Computed properties of MgAu2Al (P4/mmm)

The starting structure is a calculated one from the Alexandria database (agm003168265).

How was it computed?
We optimised the atoms and lattice with plane-wave r2SCAN in VASP, keeping the symmetry. For comparison we relaxed it with the machine-learned potential PET-OMAD-S.

Computing times, on virtual CPUs of a shared Intel Xeon server
Method | k-points | One run
r2SCAN (VASP) | 9×9×12 | 2.3 min on 1 CPU
LAK (VASP) | 9×9×12 | 4.8 min on 1 CPU
HSE06 (VASP) | 8×8×10 | 3.6 min on 16 CPUs
PET-OMAD-S | n/a | under 1 s on 1 CPU
One run is the wall time to compute the 4-atom cell from scratch, at fixed geometry with those k-points, plus any analysis of its bands, orbitals and charges, which differs between methods. HSE06 (VASP) takes its exact exchange from every second k-point along each axis.

The thermal expansion is from quasi-harmonic theory to first order, for the perfect crystal. Against 74 measured crystals, r2SCAN's mean coefficient was typically 10% off, and one time in ten 30% or more. PBEsol's was no worse, at 9% and 21%. The phonons were computed in supercells, with k-meshes of their own and a smearing of 0.3 eV. The learned potential's expansion is only a rough guide: typically 10% off PBEsol's, and at times a third or more. A metal's electrons add a small part, which the learned potential leaves out. The heat capacity is that of harmonic phonons and any free electrons at the static lattice, with the work of expansion. Against 65 measured crystals, the heat capacity in r2SCAN or PBEsol was typically 1.5% off, and one time in ten 5% or more.

Where are the atoms?
{"space_group": "P4/mmm (No. 123)", "abc_angstrom": [4.455, 4.455, 3.343], "angles": [90, 90, 90], "sites": [["Mg", "1a", 0, 0, 0], ["Al", "1c", 0.5, 0.5, 0], ["Au", "2e", 0, 0.5, 0.5]]}

What does the calculation predict?
Formation energy (eV/atom): r2SCAN gives −0.491
Volume per atom (Å³): r2SCAN gives 16.59, PET-OMAD-S gives 16.49
Mean linear thermal expansion coefficient at 300 K (10⁻⁶/K): r2SCAN gives 20.7, PET-OMAD-S gives 22.8
Heat capacity at constant pressure at 300 K (J/(K·mol of atoms)): r2SCAN gives 25.2, PET-OMAD-S gives 25.1

It has no band gap in r2SCAN. It has none in HSE06 either. The force field EAM has no result, as it relaxes the crystal to another structure.

What is known of its stability?
At 0 K, r2SCAN finds no imaginary vibration at the zone centre.